Relaxed structures: Al2B4N5As

One point defect at a time was put into Al2B4N5As: N vacancy (site 2 of 3); B interstitial. The perfect cell has 48 atoms. Its lattice was held, and the atoms relaxed.

Al2B4N5As (R3), relaxed in HSE06:
{"group": "R3", "cell": {"a": 4.977, "c": 15.126}, "sites": [["Al", "3a", 0, 0, 0.0332], ["Al", "3a", 0, 0, 0.6609], ["As", "3a", 0, 0, 0.8749], ["B", "3a", 0, 0, 0.3697], ["B", "9b", 0.0435, 0.3394, 0.157], ["N", "3a", 0, 0, 0.1685], ["N", "3a", 0, 0, 0.5282], ["N", "9b", 0.0203, 0.2997, 0.3812]]}

Al2B4N5As (R3), relaxed in r2SCAN+rVV10:
{"group": "R3", "cell": {"a": 4.983, "c": 15.115}, "sites": [["Al", "3a", 0, 0, 0.033], ["Al", "3a", 0, 0, 0.6609], ["As", "3a", 0, 0, 0.8753], ["B", "3a", 0, 0, 0.3685], ["B", "9b", 0.0428, 0.3393, 0.1574], ["N", "3a", 0, 0, 0.1691], ["N", "3a", 0, 0, 0.5286], ["N", "9b", 0.02, 0.2998, 0.3808]]}

A neutral N vacancy (site 2 of 3) in Al2B4N5As (R3), 48-atom cell, spin-polarized, relaxed in HSE06 (doubtful: the result may have an error that comes from the set-up or the analysis):
47
Lattice="4.9767 -2.8733 5.042 0 5.7466 5.042 -4.9767 -2.8733 5.042" pbc="T T T"
As -0.004 0.01 1.908
N -1.041 -1.362 4.302
N 1.702 -0.22 4.324
N -0.712 1.596 4.304
B -2.478 -1.433 4.495
B 2.484 -1.443 4.5
B -0.03 2.871 4.52
Al -0.03 0.017 5.072
As -0.013 -2.905 6.93
As -2.514 1.461 6.914
As 2.484 1.429 6.956
N -0.025 -0.015 7.052
N 2.444 -1.432 7.523
B 1.475 -0.207 7.543
N 0.002 2.885 7.482
N -2.468 -1.43 7.571
B -3.111 -2.895 7.727
B 1.841 -2.924 7.73
B -0.876 -1.244 7.698
B 4.059 -1.24 7.727
B -3.446 -0.156 7.732
B -0.619 1.411 7.669
B 1.568 3.066 7.691
B -0.956 4.147 7.702
N -0.497 -1.252 9.342
N -0.684 1.188 9.264
N -1.051 -4.216 9.389
N 1.708 -3.091 9.365
N -3.545 0.086 9.371
N 4.108 1.177 9.412
N -3.125 3.012 9.393
N 1.836 3.004 9.354
Al 2.364 -1.318 9.526
B 0.252 0.046 9.54
Al -2.41 -1.421 9.579
Al 0.005 2.876 9.57
Al 0.018 -2.868 10.188
Al -2.418 1.421 10.155
Al 2.353 1.369 10.234
N -0.01 -2.873 12.202
N -2.484 1.429 12.182
N 2.478 1.434 12.214
N -0.016 -0.02 12.656
B -0.647 -1.475 12.793
B 1.57 0.178 12.8
B -0.959 1.261 12.784
Al -0.023 -0.023 14.661

A neutral N vacancy (site 2 of 3) in Al2B4N5As (R3), 48-atom cell, spin-polarized, relaxed in PBEsol (doubtful: the result may have an error that comes from the set-up or the analysis):
47
Lattice="4.9841 -2.8775 5.0425 0 5.7551 5.0425 -4.9841 -2.8775 5.0425" pbc="T T T"
As -0.001 0.009 1.908
N -1.041 -1.363 4.298
N 1.703 -0.219 4.326
N -0.724 1.601 4.302
B -2.48 -1.43 4.51
B 2.486 -1.446 4.519
B -0.034 2.875 4.541
Al -0.035 0.022 5.075
As -0.012 -2.91 6.933
As -2.517 1.459 6.912
As 2.492 1.431 6.956
N -0.018 -0.016 7.058
N 2.453 -1.441 7.492
B 1.491 -0.216 7.523
N 0.001 2.886 7.463
N -2.468 -1.432 7.561
B -3.111 -2.9 7.727
B 1.851 -2.931 7.724
B -0.877 -1.242 7.697
B 4.065 -1.242 7.725
B -3.453 -0.16 7.732
B -0.614 1.412 7.665
B 1.567 3.072 7.691
B -0.958 4.147 7.696
N -0.493 -1.251 9.345
N -0.688 1.19 9.262
N 1.836 3.007 9.35
N -1.053 -4.221 9.389
N 1.714 -3.088 9.361
N -3.552 0.084 9.371
N 4.112 1.181 9.411
N -3.13 3.02 9.394
Al 2.349 -1.298 9.528
Al -2.411 -1.423 9.589
B 0.237 0.05 9.574
Al 0.003 2.882 9.587
Al 0.021 -2.874 10.196
Al -2.423 1.424 10.162
Al 2.344 1.361 10.23
N -0.008 -2.879 12.205
N -2.487 1.43 12.186
N 2.483 1.434 12.213
N -0.014 -0.021 12.645
B -0.642 -1.477 12.794
B 1.574 0.18 12.799
B -0.961 1.259 12.784
Al -0.023 -0.023 14.671

A neutral N vacancy (site 2 of 3) in Al2B4N5As (R3), 48-atom cell, spin-polarized, relaxed in r2SCAN (doubtful: the result may have an error that comes from the set-up or the analysis):
47
Lattice="4.9869 -2.8792 5.0519 0 5.7584 5.0519 -4.9869 -2.8792 5.0519" pbc="T T T"
As -0.003 0.009 1.904
N -1.043 -1.364 4.318
N 1.705 -0.221 4.337
N -0.711 1.598 4.314
B -2.483 -1.433 4.517
B 2.489 -1.448 4.521
B -0.029 2.876 4.538
Al -0.03 0.018 5.082
As -0.013 -2.91 6.94
As -2.516 1.463 6.921
As 2.49 1.432 6.96
N -0.02 -0.016 7.066
N 2.452 -1.437 7.531
B 1.49 -0.207 7.541
N 0.002 2.891 7.497
N -2.472 -1.433 7.583
B -3.122 -2.901 7.738
B 1.841 -2.931 7.739
B -0.875 -1.249 7.709
B 4.074 -1.249 7.738
B -3.449 -0.153 7.74
B -0.625 1.414 7.686
B 1.571 3.066 7.7
B -0.955 4.158 7.712
N -0.694 1.196 9.289
N -1.053 -4.226 9.413
N 1.713 -3.092 9.387
N -0.503 -1.255 9.368
N -3.55 0.086 9.394
N 4.12 1.18 9.435
N -3.135 3.021 9.417
N 1.838 3.007 9.381
Al 2.371 -1.315 9.543
Al -2.418 -1.424 9.596
B 0.231 0.05 9.599
Al 0.005 2.884 9.593
Al 0.019 -2.875 10.205
Al -2.429 1.427 10.175
Al 2.359 1.366 10.25
N -0.008 -2.879 12.218
N -2.489 1.43 12.201
N 2.483 1.437 12.232
N -0.016 -0.021 12.678
B -0.651 -1.476 12.809
B 1.577 0.173 12.822
B -0.958 1.266 12.803
Al -0.024 -0.023 14.69

A neutral N vacancy (site 2 of 3) in Al2B4N5As (R3), 48-atom cell, spin-polarized, relaxed in r2SCAN+rVV10 (doubtful: the result may have an error that comes from the set-up or the analysis):
47
Lattice="4.9827 -2.8768 5.0383 0 5.7535 5.0383 -4.9827 -2.8768 5.0383" pbc="T T T"
As -0.003 0.009 1.899
N -1.041 -1.363 4.307
N 1.704 -0.22 4.327
N -0.711 1.596 4.305
B -2.481 -1.431 4.513
B 2.487 -1.447 4.517
B -0.029 2.874 4.535
Al -0.03 0.018 5.069
As -0.013 -2.907 6.921
As 2.488 1.431 6.942
As -2.514 1.461 6.902
N -0.021 -0.015 7.046
N 2.451 -1.437 7.505
B 1.488 -0.205 7.522
N 0.002 2.888 7.468
N -2.471 -1.432 7.556
B -3.119 -2.899 7.716
B 1.841 -2.93 7.717
B -0.875 -1.248 7.687
B 4.071 -1.247 7.716
B -3.447 -0.153 7.718
B -0.624 1.412 7.662
B 1.57 3.066 7.677
B -0.956 4.154 7.689
N -0.504 -1.255 9.344
N -0.693 1.195 9.264
N -1.052 -4.222 9.39
N 1.711 -3.089 9.364
N -3.546 0.086 9.37
N 4.116 1.179 9.412
N -3.132 3.019 9.393
N 1.836 3.004 9.356
Al 2.367 -1.312 9.519
Al -2.416 -1.423 9.572
B 0.233 0.049 9.574
Al 0.005 2.882 9.568
Al -2.426 1.426 10.149
Al 0.019 -2.873 10.18
Al 2.356 1.363 10.22
N -0.008 -2.877 12.184
N -2.487 1.429 12.166
N 2.481 1.435 12.197
N -0.015 -0.021 12.639
B -0.649 -1.475 12.774
B 1.576 0.174 12.786
B -0.958 1.265 12.768
Al -0.024 -0.023 14.651

A neutral B interstitial in Al2B4N5As (R3), 48-atom cell, spin-polarized, relaxed in HSE06:
49
Lattice="4.9767 -2.8733 5.042 0 5.7466 5.042 -4.9767 -2.8733 5.042" pbc="T T T"
As 0.073 0.055 1.849
N -1.021 -1.317 4.304
N 1.695 -0.203 4.32
N -0.62 1.576 4.287
B -2.468 -1.389 4.435
B 2.471 -1.414 4.518
B 0.014 2.862 4.502
Al 0.009 0.018 5.144
As 0.022 -2.932 6.933
As -2.459 1.431 6.864
As 2.391 1.423 6.894
N -0.021 -0.025 7.141
N 2.506 -1.435 7.474
N 0.018 2.898 7.509
N -2.467 -1.395 7.555
B -3.066 3.207 7.581
B 1.926 -2.87 7.651
B -3.113 -2.837 7.721
B 4.077 -1.247 7.668
B 1.491 -0.151 7.705
B -3.452 -0.119 7.727
B 1.558 3.084 7.689
B -0.836 4.206 7.685
B -0.871 -1.221 7.784
B 4.162 1.279 7.79
B -0.614 1.392 7.756
N 1.498 0.105 9.235
N -3.128 3.07 9.188
N 1.709 -3.075 9.34
N -0.781 1.241 9.312
N -1.061 -4.2 9.371
N -0.614 -1.26 9.364
N -3.526 0.121 9.353
N 4.18 1.185 9.384
N 1.842 3.039 9.352
Al 2.511 -1.409 9.516
Al -2.453 -1.407 9.575
Al -0.001 2.894 9.573
B 0.101 0.058 9.847
Al 2.482 1.437 10.129
Al -2.47 1.494 10.11
Al 0.002 -2.835 10.153
B 0.419 0.213 11.589
N 2.69 1.541 12.13
N -0.031 -2.858 12.181
N -2.541 1.499 12.171
N -0.445 -0.105 12.634
B -1.125 1.304 12.806
Al 0.009 0.008 14.573

A neutral B interstitial in Al2B4N5As (R3), 48-atom cell, spin-polarized, relaxed in PBEsol:
49
Lattice="4.9841 -2.8775 5.0425 0 5.7551 5.0425 -4.9841 -2.8775 5.0425" pbc="T T T"
As 0.077 0.058 1.848
N -1.022 -1.321 4.301
N 1.699 -0.202 4.32
N -0.621 1.576 4.283
B -2.474 -1.395 4.446
B 2.476 -1.417 4.541
B 0.012 2.864 4.525
Al 0.009 0.018 5.145
As 0.025 -2.952 6.935
As -2.464 1.437 6.865
As 2.393 1.429 6.893
N -0.018 -0.028 7.138
N -2.468 -1.396 7.542
N 2.511 -1.435 7.454
N 0.018 2.901 7.489
B 1.938 -2.873 7.646
B -3.083 3.224 7.567
B -3.113 -2.841 7.722
B 4.082 -1.246 7.666
B 1.496 -0.162 7.7
B -3.458 -0.12 7.727
B -0.61 1.396 7.748
B 1.556 3.092 7.689
B -0.835 4.212 7.684
B -0.876 -1.222 7.781
B 4.172 1.279 7.797
N 1.498 0.103 9.227
N -3.135 3.074 9.186
N 1.713 -3.077 9.334
N -0.783 1.24 9.304
N 1.842 3.042 9.35
N -1.061 -4.207 9.377
N -0.612 -1.261 9.361
N -3.532 0.121 9.353
N 4.181 1.183 9.392
Al 2.515 -1.41 9.53
Al -2.455 -1.407 9.583
Al -0.003 2.896 9.585
B 0.101 0.06 9.848
Al 2.475 1.436 10.144
Al -2.474 1.5 10.117
Al 0.006 -2.838 10.161
B 0.433 0.242 11.594
N 2.706 1.553 12.134
N -0.031 -2.862 12.185
N -2.548 1.501 12.176
N -0.465 -0.114 12.622
B -1.132 1.293 12.813
Al 0.009 0.004 14.582

A neutral B interstitial in Al2B4N5As (R3), 48-atom cell, spin-polarized, relaxed in r2SCAN:
49
Lattice="4.9869 -2.8792 5.0519 0 5.7584 5.0519 -4.9869 -2.8792 5.0519" pbc="T T T"
As 0.074 0.057 1.845
N -1.026 -1.319 4.319
N 1.696 -0.205 4.334
N -0.619 1.579 4.304
B -2.477 -1.394 4.453
B 2.474 -1.419 4.537
B 0.015 2.867 4.521
Al 0.008 0.017 5.155
As 0.022 -2.938 6.942
As -2.459 1.434 6.873
As 2.395 1.425 6.902
N -0.019 -0.026 7.156
N 2.516 -1.441 7.488
N 0.018 2.91 7.521
N -2.472 -1.4 7.569
B -3.077 3.213 7.579
B 1.929 -2.872 7.655
B -3.123 -2.842 7.729
B 4.088 -1.253 7.675
B -3.454 -0.115 7.739
B 1.497 -0.148 7.725
B 1.558 3.086 7.696
B -0.836 4.219 7.691
B -0.869 -1.227 7.801
B 4.166 1.286 7.805
B -0.62 1.394 7.775
N -3.138 3.076 9.207
N 1.505 0.1 9.258
N -0.781 1.248 9.334
N -1.064 -4.209 9.394
N 1.711 -3.081 9.366
N -0.619 -1.266 9.388
N -3.531 0.12 9.376
N 4.19 1.187 9.405
N 1.844 3.042 9.378
Al 2.521 -1.418 9.537
Al -2.461 -1.413 9.595
Al -0.001 2.905 9.594
B 0.105 0.058 9.876
Al 2.49 1.439 10.147
Al -2.476 1.5 10.125
Al 0.002 -2.843 10.172
B 0.425 0.215 11.619
N 2.7 1.544 12.147
N -0.033 -2.862 12.2
N -2.545 1.502 12.189
N -0.454 -0.104 12.657
B -1.128 1.311 12.829
Al 0.008 0.009 14.599

A neutral B interstitial in Al2B4N5As (R3), 48-atom cell, spin-polarized, relaxed in r2SCAN+rVV10:
49
Lattice="4.9827 -2.8768 5.0383 0 5.7535 5.0383 -4.9827 -2.8768 5.0383" pbc="T T T"
As 0.074 0.057 1.84
N -1.024 -1.319 4.308
N 1.695 -0.204 4.323
N -0.62 1.577 4.292
B -2.474 -1.392 4.449
B 2.472 -1.417 4.534
B 0.015 2.863 4.519
Al 0.008 0.017 5.141
As 0.022 -2.938 6.923
As -2.46 1.435 6.854
As 2.395 1.425 6.882
N -0.02 -0.026 7.131
N -2.47 -1.398 7.54
N 2.513 -1.439 7.458
N 0.018 2.906 7.491
B 1.928 -2.871 7.633
B -3.073 3.211 7.563
B -3.12 -2.84 7.707
B 4.085 -1.251 7.653
B -3.453 -0.114 7.717
B 1.495 -0.148 7.699
B -0.619 1.393 7.749
B 1.558 3.084 7.673
B -0.835 4.215 7.669
B -0.869 -1.226 7.775
B 4.163 1.283 7.786
N 1.504 0.101 9.23
N -3.135 3.073 9.187
N 1.71 -3.078 9.342
N -0.781 1.247 9.306
N -1.063 -4.204 9.374
N -0.617 -1.265 9.36
N -3.527 0.119 9.352
N 4.186 1.185 9.385
N 1.842 3.039 9.353
Al 2.517 -1.415 9.511
Al -2.457 -1.411 9.568
Al -0.002 2.901 9.569
B 0.104 0.057 9.848
Al 0.002 -2.839 10.148
Al 2.487 1.438 10.122
Al -2.473 1.498 10.102
B 0.425 0.216 11.587
N 2.697 1.543 12.114
N -0.033 -2.859 12.167
N -2.543 1.501 12.155
N -0.454 -0.104 12.626
B -1.127 1.309 12.797
Al 0.008 0.008 14.563
